Crystal record: FeNi2As2O8 (Cmce)

The starting structure is that of Ni3As2O8 (Cmce), with the Ni on one of its sites replaced by Fe.

Method
VASP relaxed the atoms and the lattice in PBE+U, with PBE PAW potentials (O, Fe_pv, Ni_pv, As), a 520 eV cutoff, Gaussian smearing of 0.05 eV, U = 5.3 eV on Fe d, U = 6.2 eV on Ni d and 4×4×3 k-points along the computed cell's own vectors. r2SCAN was run once at that geometry, with no U, from the same starting spins. The spins are collinear and spin–orbit coupling is left out, so no moment has an orbital part. An atom's moment is the part within a sphere round it, so the atoms' moments needn't add up to the cell's. In a test, such moments on V to Ni lay typically 0.2 to 0.4 μB from measured ordered moments. In a test, a search of spin orders like the one below ended with antiparallel spins for three in four known antiferromagnets, and with parallel ones for seven in eight ferromagnets.

Computing times, on virtual CPUs of a shared Intel Xeon server
Method | k-points | Work | Runs | Total CPU time
PBE+U (VASP) | 4×4×3 | 1 cell of 26 atoms, relaxed | 6 | 4.5 h
r2SCAN (VASP) | 4×4×3 | 1 cell of 26 atoms, fixed geometry | 1 | 68 min
A total includes any relaxation, mostly from another method's geometry, and further runs for band edges, spin states, other properties or references, whose cells and meshes can differ.

The PBE+U formation energy is against the pure elements, each relaxed by the same method but with no U on Fe or Ni. It includes the fitted corrections of Wang et al. (2021) that the Materials Project uses: −0.687 eV for each O, −2.256 eV for each Fe and −2.541 eV for each Ni. In a test on known compounds, such values lay typically 0.05 eV per atom from measured enthalpies, and over 0.18 in one case of ten. It doesn't show whether the crystal is stable against other compounds.

Structure
The crystal is orthorhombic (Cmce). Its 26-atom cell in extended XYZ format, in Å:
26
Lattice="3.0593 -5.6874 0 3.0593 5.6874 0 0 0 8.3607" pbc="T T T"
O 3.059 -2.834 6.428
O 3.059 2.834 1.933
O 3.059 -2.854 2.248
O 3.059 2.854 6.113
O 3.059 5.662 6.234
O 3.059 -5.662 2.127
O 3.059 0.025 2.054
O 3.059 -0.025 6.307
O 4.487 1.386 8.345
O 4.487 -1.386 0.016
O 4.691 -1.386 4.165
O 4.691 1.386 4.196
O 1.632 -1.386 0.016
O 1.632 1.386 8.345
O 1.428 1.386 4.196
O 1.428 -1.386 4.165
Fe 3.059 0 4.18
Fe 0 0 0
Ni 1.53 -1.522 2.09
Ni 1.53 1.522 6.271
Ni 4.589 1.522 6.271
Ni 4.589 -1.522 2.09
As 3.059 -1.423 7.418
As 3.059 1.423 0.942
As 3.059 -4.265 3.238
As 3.059 4.265 5.123

Spin moments in μB, in the same order of atoms:
PBE+U: 0.00 0.00 0.00 0.00 −0.02 −0.02 0.02 0.02 −0.04 −0.04 0.00 0.00 0.00 0.00 0.04 0.04 3.75 −3.75 1.80 1.80 −1.80 −1.80 0.00 0.00 0.00 0.00
r2SCAN: −0.01 −0.01 0.01 0.01 −0.04 −0.04 0.04 0.04 −0.07 −0.07 0.00 0.00 0.00 0.00 0.07 0.07 3.67 −3.67 1.69 1.69 −1.69 −1.69 −0.01 −0.01 0.01 0.01

Results
Property | Method and value
Net spin moment of the 26-atom cell | PBE+U gives 0.00 μB, r2SCAN gives 0.00 μB
Formation energy | PBE+U gives −1.594 eV/atom
Volume | PBE+U gives 11.19 Å³ per atom

In PBE+U the state given has antiparallel spins that cancel, and a gap at the computed k-points. Its spins started with sizes of 5 μB on Fe and 3 μB on Ni. The crystal was first relaxed from a start with parallel spins, and two other patterns of signs were then tried at that geometry. The lower lay 3 meV per atom of Fe or Ni below the first state, so it was relaxed in its turn and is the one given. The first had parallel spins, with a net moment of 16.00 μB for this cell. So small a difference leaves the true order open. The relaxation kept the symmetry of the atoms and their starting spins. Any distortions of under 0.02 Å were then averaged out.